Relaxed structures: RhSbO4

The amount of Ti in RhSbO4 was varied, by putting it in place of one Sb atom in cells of 48 and 24 atoms. In each cell the atoms and the lattice relaxed.

RhSbO4 (P21/c), relaxed in r2SCAN:
{"group": "P2_1/c", "cell": {"a": 5.563, "b": 4.633, "c": 5.624, "beta": 112.25}, "sites": [["O", "4e", 0.1636, 0.6965, 0.8489], ["O", "4e", 0.3477, 0.202, 0.1625], ["Rh", "2a", 0, 0, 0], ["Sb", "2d", 0.5, 0, 0.5]]}

Ti substituting for Sb in RhSbO4 (P21/c), 12.5% Ti, relaxed in r2SCAN:
{"group": "P-1", "cell": {"a": 7.729, "b": 7.735, "c": 9.285, "alpha": 89.67, "beta": 89.6, "gamma": 73.26}, "sites": [["O", "2i", 0.0232, 0.7235, 0.5931], ["O", "2i", 0.0291, 0.7268, 0.0929], ["O", "2i", 0.0973, 0.8952, 0.8413], ["O", "2i", 0.102, 0.9048, 0.3443], ["O", "2i", 0.1477, 0.3472, 0.157], ["O", "2i", 0.1501, 0.3536, 0.6576], ["O", "2i", 0.2223, 0.5246, 0.4078], ["O", "2i", 0.2291, 0.5251, 0.9058], ["O", "2i", 0.2714, 0.9731, 0.0923], ["O", "2i", 0.2828, 0.9801, 0.5939], ["O", "2i", 0.3487, 0.1549, 0.8448], ["O", "2i", 0.3488, 0.148, 0.3441], ["O", "2i", 0.3995, 0.5977, 0.6573], ["O", "2i", 0.4017, 0.6036, 0.1563], ["O", "2i", 0.4713, 0.7741, 0.9066], ["O", "2i", 0.4804, 0.7811, 0.4062], ["Rh", "1c", 0, 0.5, 0], ["Rh", "1d", 0.5, 0, 0], ["Rh", "2i", 0.1259, 0.1223, 0.7477], ["Rh", "2i", 0.2527, 0.7536, 0.5013], ["Rh", "2i", 0.3741, 0.3743, 0.2505], ["Sb", "1g", 0, 0.5, 0.5], ["Sb", "2i", 0.1288, 0.1251, 0.2521], ["Sb", "2i", 0.2498, 0.7492, 0.9988], ["Sb", "2i", 0.3775, 0.3723, 0.7472], ["Ti", "1f", 0.5, 0, 0.5]]}

Ti substituting for Sb in RhSbO4 (P21/c), 12.5% Ti, relaxed in PBEsol:
{"group": "P-1", "cell": {"a": 7.73, "b": 7.739, "c": 9.269, "alpha": 89.63, "beta": 89.59, "gamma": 73.01}, "sites": [["O", "2i", 0.0244, 0.7282, 0.0911], ["O", "2i", 0.0261, 0.7249, 0.5914], ["O", "2i", 0.0979, 0.8978, 0.8401], ["O", "2i", 0.1034, 0.9, 0.3426], ["O", "2i", 0.1455, 0.3529, 0.1601], ["O", "2i", 0.1486, 0.3515, 0.6593], ["O", "2i", 0.227, 0.5238, 0.9073], ["O", "2i", 0.2282, 0.5228, 0.4104], ["O", "2i", 0.2743, 0.9737, 0.0915], ["O", "2i", 0.281, 0.9812, 0.5933], ["O", "2i", 0.3492, 0.1508, 0.844], ["O", "2i", 0.3499, 0.1504, 0.3447], ["O", "2i", 0.3978, 0.6031, 0.6596], ["O", "2i", 0.4005, 0.6011, 0.158], ["O", "2i", 0.477, 0.7722, 0.9089], ["O", "2i", 0.4785, 0.7825, 0.4072], ["Rh", "1c", 0, 0.5, 0], ["Rh", "1d", 0.5, 0, 0], ["Rh", "2i", 0.1258, 0.1223, 0.7477], ["Rh", "2i", 0.2531, 0.7539, 0.5013], ["Rh", "2i", 0.3742, 0.3742, 0.2508], ["Sb", "1g", 0, 0.5, 0.5], ["Sb", "2i", 0.1292, 0.125, 0.2526], ["Sb", "2i", 0.2498, 0.749, 0.9987], ["Sb", "2i", 0.3776, 0.3722, 0.7469], ["Ti", "1f", 0.5, 0, 0.5]]}

Ti substituting for Sb in RhSbO4 (P21/c), 25% Ti, spin-polarized, relaxed in r2SCAN:
24
Lattice="3.4089 0.0047 5.1574 -5.5318 4.6157 -0.0162 -5.5437 -4.6303 -0.0165" pbc="T T T"
Ti -2.772 -2.315 -0.008
Rh -5.538 -0.007 -0.016
Rh 0 0 0
Sb -2.766 2.308 -0.008
O -6.736 -3.209 0.748
O -6.744 1.418 0.719
O -3.931 -3.731 0.812
O -3.94 0.917 0.801
O -8.207 -1.426 1.734
O -2.702 -1.409 1.73
O -5.434 -0.878 1.797
O 0.115 -0.893 1.803
Rh -1.067 -2.313 2.57
Sb -3.833 -0.005 2.562
Sb 1.704 0.002 2.579
Rh -1.061 2.31 2.571
O -7.782 0.883 3.322
O -2.232 0.868 3.328
O -4.965 1.399 3.394
O 0.541 1.416 3.391
O -3.726 -0.927 4.323
O -3.735 3.721 4.313
O -0.922 -1.428 4.406
O -0.931 3.199 4.377

Ti substituting for Sb in RhSbO4 (P21/c), 25% Ti, spin-polarized, relaxed in PBEsol (doubtful):
24
Lattice="3.4107 0.0075 5.1621 -5.5469 4.5753 -0.0056 -5.5597 -4.5907 -0.0105" pbc="T T T"
Ti -2.78 -2.295 -0.005
Rh -5.553 -0.008 -0.008
Rh 0 0 0
Sb -2.773 2.288 -0.003
O -6.785 1.372 0.749
O -3.971 -3.683 0.811
O -4 0.935 0.816
O -1.225 1.346 0.816
O -8.191 -1.395 1.745
O -2.684 -1.389 1.725
O -5.435 -0.918 1.769
O -5.408 3.639 1.759
Rh -1.074 -2.292 2.576
Sb -3.848 -0.004 2.573
Sb 1.705 0.004 2.581
Rh -1.068 2.291 2.578
O -2.287 -3.647 3.387
O -2.261 0.91 3.377
O -5.012 1.382 3.421
O 0.496 1.387 3.401
O -6.471 -1.354 4.33
O -3.696 -0.943 4.33
O -3.724 3.675 4.335
O -0.911 -1.38 4.397
